Relaxed structures: BeO

In BeO, every Be atom was replaced by Mg, Zn or Cd. Each began in the structure of BeO, and the atoms and the lattice relaxed within its symmetry.

BeO (P63/m), relaxed in GAM (VASP):
{"group": "P6_3/m", "cell": {"a": 6.528, "c": 2.813}, "sites": [["Be", "6h", 0.0682, 0.4021, 0.25], ["O", "6h", 0.0889, 0.6862, 0.25]]}

MgO (P63/m), relaxed in r2SCAN (our DFT code):
{"group": "P6_3/m", "cell": {"a": 7.645, "c": 3.371}, "sites": [["Mg", "6h", 0.0737, 0.4057, 0.25], ["O", "6h", 0.0801, 0.6751, 0.25]]}

MgO (P63/m), relaxed in PBEsol (our DFT code):
{"group": "P6_3/m", "cell": {"a": 7.667, "c": 3.379}, "sites": [["Mg", "6h", 0.0744, 0.4061, 0.25], ["O", "6h", 0.0794, 0.6747, 0.25]]}

MgO (P63/m), relaxed in GAM (VASP):
{"group": "P6_3/m", "cell": {"a": 7.711, "c": 3.402}, "sites": [["Mg", "6h", 0.0736, 0.4045, 0.25], ["O", "6h", 0.0797, 0.6751, 0.25]]}

ZnO (P63/m), relaxed in r2SCAN (our DFT code):
{"group": "P6_3/m", "cell": {"a": 7.712, "c": 3.315}, "sites": [["O", "6h", 0.0804, 0.6747, 0.25], ["Zn", "6h", 0.0784, 0.4044, 0.25]]}

ZnO (P63/m), relaxed in PBEsol (our DFT code):
{"group": "P6_3/m", "cell": {"a": 7.711, "c": 3.31}, "sites": [["O", "6h", 0.08, 0.6743, 0.25], ["Zn", "6h", 0.0793, 0.405, 0.25]]}

ZnO (P63/m), relaxed in GAM (VASP):
{"group": "P6_3/m", "cell": {"a": 7.887, "c": 3.418}, "sites": [["O", "6h", 0.0793, 0.6742, 0.25], ["Zn", "6h", 0.0773, 0.4029, 0.25]]}

CdO (P63/m), relaxed in r2SCAN (our DFT code):
{"group": "P6_3/m", "cell": {"a": 8.585, "c": 3.697}, "sites": [["Cd", "6h", 0.0855, 0.4072, 0.25], ["O", "6h", 0.0742, 0.6671, 0.25]]}

CdO (P63/m), relaxed in PBEsol (our DFT code):
{"group": "P6_3/m", "cell": {"a": 8.554, "c": 3.682}, "sites": [["Cd", "6h", 0.0865, 0.4076, 0.25], ["O", "6h", 0.0735, 0.6666, 0.25]]}

CdO (P63/m), relaxed in GAM (VASP):
{"group": "P6_3/m", "cell": {"a": 8.758, "c": 3.817}, "sites": [["Cd", "6h", 0.0829, 0.404, 0.25], ["O", "6h", 0.0735, 0.6676, 0.25]]}
